Relaxed structures: FePt2Ni4

Films of FePt2Ni4 with (11-20) faces were cut to different thicknesses. Each has the bulk's composition, and bare surfaces. Indices refer to the conventional cell of the ordered crystal (R-3m). The in-plane lattice was held at the bulk's, and all atoms relaxed.

The (11-20) surface of FePt2Ni4 (R-3m), 4.0 Å film, spin-polarized, relaxed in PBE:
21
Lattice="14.7268 0 0 -0.4781 4.571 0 0 0 15.6534" pbc="T T F"
Pt 5.086 1.339 6.458
Pt 9.163 3.232 6.458
Fe 7.363 0 6.612
Ni 13.642 0.624 6.705
Ni 11.527 1.934 6.679
Ni 2.722 2.637 6.679
Ni 0.607 3.947 6.705
Ni 3.013 0.378 7.827
Pt 9.43 0.941 7.827
Ni 0.835 1.649 7.827
Fe 7.124 2.285 7.827
Ni 13.414 2.922 7.827
Pt 4.819 3.63 7.827
Ni 11.236 4.193 7.827
Ni 13.642 0.624 8.948
Ni 0.607 3.947 8.948
Fe 7.363 0 9.041
Ni 11.527 1.934 8.974
Ni 2.722 2.637 8.974
Pt 5.086 1.339 9.196
Pt 9.163 3.232 9.196

The (11-20) surface of FePt2Ni4 (R-3m), 5.3 Å film, spin-polarized, relaxed in PBE:
28
Lattice="14.7268 0 0 -0.4781 4.571 0 0 0 16.9801" pbc="T T F"
Pt 5.089 1.363 6.437
Pt 9.159 3.208 6.437
Fe 7.363 0 6.559
Ni 13.661 0.632 6.806
Ni 11.519 1.907 6.771
Ni 2.729 2.664 6.771
Ni 0.588 3.939 6.806
Pt 9.408 0.906 7.733
Fe 7.124 2.285 7.747
Pt 4.84 3.665 7.733
Ni 2.996 0.413 7.769
Ni 0.851 1.665 7.819
Ni 13.398 2.906 7.819
Ni 11.253 4.158 7.769
Fe 7.363 0 9.233
Ni 13.637 0.621 9.161
Pt 5.079 1.38 9.247
Ni 11.492 1.872 9.212
Ni 2.757 2.699 9.212
Pt 9.169 3.191 9.247
Ni 0.612 3.95 9.161
Ni 2.969 0.379 10.209
Ni 0.827 1.653 10.175
Ni 13.422 2.918 10.175
Ni 11.28 4.192 10.209
Fe 7.124 2.285 10.421
Pt 9.398 0.923 10.543
Pt 4.85 3.648 10.543

The (11-20) surface of FePt2Ni4 (R-3m), 6.6 Å film, spin-polarized, relaxed in PBE:
35
Lattice="14.7268 0 0 -0.4781 4.571 0 0 0 18.3068" pbc="T T F"
Pt 5.054 1.346 6.437
Pt 9.195 3.225 6.437
Fe 7.363 0 6.556
Ni 13.667 0.639 6.816
Ni 11.559 1.938 6.761
Ni 2.689 2.633 6.761
Ni 0.582 3.932 6.816
Pt 9.423 0.929 7.707
Fe 7.124 2.285 7.707
Pt 4.826 3.642 7.707
Ni 2.983 0.369 7.834
Ni 11.265 4.202 7.834
Ni 0.834 1.647 7.885
Ni 13.414 2.924 7.885
Fe 7.363 0 9.153
Ni 13.633 0.622 9.153
Pt 5.076 1.364 9.153
Ni 11.52 1.915 9.153
Ni 2.729 2.656 9.153
Pt 9.173 3.207 9.153
Ni 0.615 3.949 9.153
Ni 0.834 1.647 10.422
Ni 13.414 2.924 10.422
Ni 2.983 0.369 10.473
Ni 11.265 4.202 10.473
Pt 9.423 0.929 10.6
Fe 7.124 2.285 10.6
Pt 4.826 3.642 10.6
Ni 13.667 0.639 11.491
Ni 11.559 1.938 11.545
Ni 2.689 2.633 11.545
Ni 0.582 3.932 11.491
Fe 7.363 0 11.75
Pt 5.054 1.346 11.869
Pt 9.195 3.225 11.869
